Relaxed structures: CaAuAg

In CaAuAg, every Ag atom was replaced by Li or Cu. Each began in the structure of CaAuAg, and the atoms and the lattice relaxed within its symmetry.

CaAuAg (Imm2), relaxed in PBEsol (our DFT code):
{"group": "Imm2", "cell": {"a": 4.598, "b": 7.055, "c": 8.104}, "sites": [["Ag", "4d", 0, 0.2004, 0.6232], ["Au", "4d", 0, 0.2938, 0.3001], ["Ca", "2a", 0, 0, 0.0044], ["Ca", "2b", 0, 0.5, 0.9146]]}

CaAuAg (Imm2), relaxed in OFR2 (VASP):
{"group": "Imm2", "cell": {"a": 4.59, "b": 7.076, "c": 8.107}, "sites": [["Ag", "4d", 0, 0.1999, 0.6232], ["Au", "4d", 0, 0.2923, 0.3002], ["Ca", "2a", 0, 0, 0.0045], ["Ca", "2b", 0, 0.5, 0.9139]]}

CaAuAg (Imm2), relaxed in HSE03 (our DFT code):
{"group": "Imm2", "cell": {"a": 4.591, "b": 7.295, "c": 8.344}, "sites": [["Ag", "4d", 0, 0.1997, 0.6218], ["Au", "4d", 0, 0.2935, 0.3027], ["Ca", "2a", 0, 0, 0.0035], ["Ca", "2b", 0, 0.5, 0.9129]]}

CaAuAg (Imm2), relaxed in HSE06 (our DFT code):
{"group": "Imm2", "cell": {"a": 4.587, "b": 7.293, "c": 8.342}, "sites": [["Ag", "4d", 0, 0.1995, 0.6217], ["Au", "4d", 0, 0.294, 0.3028], ["Ca", "2a", 0, 0, 0.0038], ["Ca", "2b", 0, 0.5, 0.9125]]}

CaAuAg (Imm2), relaxed in LDA (SIESTA):
{"group": "Imm2", "cell": {"a": 4.571, "b": 6.985, "c": 7.974}, "sites": [["Ag", "4d", 0, 0.1983, 0.6236], ["Au", "4d", 0, 0.2946, 0.299], ["Ca", "2a", 0, 0, 0.0057], ["Ca", "2b", 0, 0.5, 0.9147]]}

CaAuLi (Imm2), relaxed in PBEsol (our DFT code):
{"group": "Imm2", "cell": {"a": 4.478, "b": 7.386, "c": 7.729}, "sites": [["Au", "4d", 0, 0.3027, 0.2981], ["Ca", "2a", 0, 0, 0.0116], ["Ca", "2b", 0, 0.5, 0.9087], ["Li", "4d", 0, 0.1945, 0.6245]]}

CaAuLi (Imm2), relaxed in OFR2 (VASP):
{"group": "Imm2", "cell": {"a": 4.471, "b": 7.391, "c": 7.741}, "sites": [["Au", "4d", 0, 0.3023, 0.2981], ["Ca", "2a", 0, 0, 0.0119], ["Ca", "2b", 0, 0.5, 0.9081], ["Li", "4d", 0, 0.1933, 0.6247]]}

CaAuLi (Imm2), relaxed in HSE06 (our DFT code):
{"group": "Imm2", "cell": {"a": 4.489, "b": 7.616, "c": 7.884}, "sites": [["Au", "4d", 0, 0.3031, 0.2983], ["Ca", "2a", 0, 0, 0.0101], ["Ca", "2b", 0, 0.5, 0.9092], ["Li", "4d", 0, 0.1956, 0.6248]]}

CaAuCu (Imm2), relaxed in PBEsol (our DFT code):
{"group": "Imm2", "cell": {"a": 4.396, "b": 7.099, "c": 7.559}, "sites": [["Au", "4d", 0, 0.2916, 0.3], ["Ca", "2a", 0, 0, 0.0046], ["Ca", "2b", 0, 0.5, 0.9126], ["Cu", "4d", 0, 0.1804, 0.6241]]}

CaAuCu (Imm2), relaxed in OFR2 (VASP):
{"group": "Imm2", "cell": {"a": 4.393, "b": 7.115, "c": 7.561}, "sites": [["Au", "4d", 0, 0.2897, 0.2998], ["Ca", "2a", 0, 0, 0.0039], ["Ca", "2b", 0, 0.5, 0.9131], ["Cu", "4d", 0, 0.181, 0.6244]]}

CaAuCu (Imm2), relaxed in HSE03 (our DFT code):
{"group": "Imm2", "cell": {"a": 4.442, "b": 7.259, "c": 7.778}, "sites": [["Au", "4d", 0, 0.2901, 0.2997], ["Ca", "2a", 0, 0, 0.0031], ["Ca", "2b", 0, 0.5, 0.9154], ["Cu", "4d", 0, 0.1862, 0.6237]]}

CaAuCu (Imm2), relaxed in HSE06 (our DFT code):
{"group": "Imm2", "cell": {"a": 4.438, "b": 7.257, "c": 7.779}, "sites": [["Au", "4d", 0, 0.2905, 0.2998], ["Ca", "2a", 0, 0, 0.0033], ["Ca", "2b", 0, 0.5, 0.9153], ["Cu", "4d", 0, 0.1865, 0.6236]]}

CaAuCu (Imm2), relaxed in LDA (SIESTA):
{"group": "Imm2", "cell": {"a": 4.359, "b": 7.035, "c": 7.445}, "sites": [["Au", "4d", 0, 0.2939, 0.3], ["Ca", "2a", 0, 0, 0.0075], ["Ca", "2b", 0, 0.5, 0.9099], ["Cu", "4d", 0, 0.1772, 0.624]]}

CaAuLi (Imm2), held on the lattice of CaAuAg, relaxed in r2SCAN (our DFT code):
{"group": "Imm2", "cell": {"a": 4.633, "b": 7.155, "c": 8.173}, "sites": [["Au", "4d", 0, 0.3, 0.2988], ["Ca", "2a", 0, 0, 0.0114], ["Ca", "2b", 0, 0.5, 0.9064], ["Li", "4d", 0, 0.1969, 0.625]]}

CaAuLi (Imm2), held on the lattice of CaAuAg, relaxed in PBEsol (our DFT code):
{"group": "Imm2", "cell": {"a": 4.598, "b": 7.055, "c": 8.105}, "sites": [["Au", "4d", 0, 0.2998, 0.2991], ["Ca", "2a", 0, 0, 0.0112], ["Ca", "2b", 0, 0.5, 0.9064], ["Li", "4d", 0, 0.1964, 0.6248]]}

CaAuLi (Imm2), held on the lattice of CaAuAg, relaxed in OFR2 (VASP):
{"group": "Imm2", "cell": {"a": 4.592, "b": 7.077, "c": 8.103}, "sites": [["Au", "4d", 0, 0.3001, 0.299], ["Ca", "2a", 0, 0, 0.0124], ["Ca", "2b", 0, 0.5, 0.9048], ["Li", "4d", 0, 0.1942, 0.6251]]}

CaAuLi (Imm2), held on the lattice of CaAuAg, relaxed in HSE06 (our DFT code):
{"group": "Imm2", "cell": {"a": 4.587, "b": 7.293, "c": 8.342}, "sites": [["Au", "4d", 0, 0.3015, 0.3004], ["Ca", "2a", 0, 0, 0.0108], ["Ca", "2b", 0, 0.5, 0.9031], ["Li", "4d", 0, 0.1948, 0.6253]]}
